Relaxed structures: SnS

In SnS, a fraction x of the S atoms was replaced by Se. Every composition used one cell of 8 atoms with 4 of these sites, and the atoms and the lattice relaxed.

SnS (P21/m), relaxed in LDA (VASP):
{"group": "P2_1/m", "cell": {"a": 4.024, "b": 4.003, "c": 5.876, "beta": 108.59}, "sites": [["S", "2e", 0.1538, 0.25, 0.7938], ["Sn", "2e", 0.343, 0.25, 0.2586]]}

SnS (P21/m), relaxed in vdW-DF2 (VASP):
{"group": "P2_1/m", "cell": {"a": 4.541, "b": 4.209, "c": 6.28, "beta": 103.11}, "sites": [["S", "2e", 0.1595, 0.25, 0.7986], ["Sn", "2e", 0.2519, 0.25, 0.2441]]}

Sn4SeS3 (Cm), relaxed in r2SCAN+rVV10 (our DFT code):
{"group": "Cm", "cell": {"a": 8.674, "b": 8.087, "c": 6.193, "beta": 113.12}, "sites": [["S", "2a", 0.0461, 0, 0.2025], ["S", "4b", 0.2018, 0.2482, 0.8017], ["Se", "2a", 0.0659, 0.5, 0.2049], ["Sn", "2a", 0.3791, 0, 0.7263], ["Sn", "2a", 0.3836, 0.5, 0.7426], ["Sn", "4b", 0.3609, 0.2556, 0.2602]]}

Sn4SeS3 (Cm), relaxed in rVV10 (our DFT code):
{"group": "Cm", "cell": {"a": 8.716, "b": 8.313, "c": 6.408, "beta": 114.35}, "sites": [["S", "2a", 0.0521, 0, 0.209], ["S", "4b", 0.1969, 0.2481, 0.7967], ["Se", "2a", 0.0699, 0.5, 0.2095], ["Sn", "2a", 0.3796, 0, 0.7297], ["Sn", "2a", 0.3885, 0.5, 0.7505], ["Sn", "4b", 0.358, 0.2552, 0.2539]]}

Sn2SeS (Pm), relaxed in r2SCAN+rVV10 (our DFT code):
{"group": "Pm", "cell": {"a": 4.372, "b": 4.082, "c": 6.062, "beta": 108.78}, "sites": [["S", "1a", 0.145, 0, 0.803], ["Se", "1b", 0.836, 0.5, 0.2076], ["Sn", "1a", 0.2941, 0, 0.2577], ["Sn", "1b", 0.7249, 0.5, 0.7317]]}

Sn2SeS (Pm), relaxed in rVV10 (our DFT code):
{"group": "Pm", "cell": {"a": 4.381, "b": 4.207, "c": 6.157, "beta": 106.63}, "sites": [["S", "1a", 0.1479, 0, 0.7976], ["Se", "1b", 0.8309, 0.5, 0.2144], ["Sn", "1a", 0.2982, 0, 0.2487], ["Sn", "1b", 0.7229, 0.5, 0.7393]]}

Sn2SeS (Pm), relaxed in LDA (VASP):
{"group": "Pm", "cell": {"a": 4.161, "b": 4.073, "c": 5.933, "beta": 108.64}, "sites": [["S", "1a", 0.1435, 0, 0.7942], ["Se", "1b", 0.835, 0.5, 0.217], ["Sn", "1a", 0.3343, 0, 0.2557], ["Sn", "1b", 0.6872, 0.5, 0.733]]}

Sn4Se3S (Cm), relaxed in r2SCAN+rVV10 (our DFT code):
{"group": "Cm", "cell": {"a": 8.81, "b": 8.245, "c": 6.269, "beta": 112.87}, "sites": [["S", "2a", 0.458, 0.5, 0.7998], ["Se", "2a", 0.44, 0, 0.7976], ["Se", "4b", 0.3081, 0.2521, 0.2066], ["Sn", "2a", 0.1077, 0, 0.2526], ["Sn", "2a", 0.1125, 0.5, 0.2703], ["Sn", "4b", 0.1329, 0.2442, 0.7333]]}

Sn4Se3S (Cm), relaxed in rVV10 (our DFT code):
{"group": "Cm", "cell": {"a": 8.824, "b": 8.508, "c": 6.504, "beta": 114.1}, "sites": [["S", "2a", 0.4527, 0.5, 0.7925], ["Se", "2a", 0.4355, 0, 0.7921], ["Se", "4b", 0.314, 0.2523, 0.2138], ["Sn", "2a", 0.0995, 0, 0.2414], ["Sn", "2a", 0.1085, 0.5, 0.2638], ["Sn", "4b", 0.1378, 0.2433, 0.7413]]}

SnSe (P21/m), relaxed in r2SCAN+rVV10 (our DFT code):
{"group": "P2_1/m", "cell": {"a": 4.431, "b": 4.16, "c": 6.151, "beta": 108.93}, "sites": [["Se", "2e", 0.1569, 0.25, 0.795], ["Sn", "2e", 0.2884, 0.25, 0.2651]]}

SnSe (P21/m), relaxed in LDA (CP2K):
{"group": "P2_1/m", "cell": {"a": 4.253, "b": 4.147, "c": 6.027, "beta": 108.31}, "sites": [["Se", "2e", 0.1563, 0.25, 0.7868], ["Sn", "2e", 0.3148, 0.25, 0.2604]]}
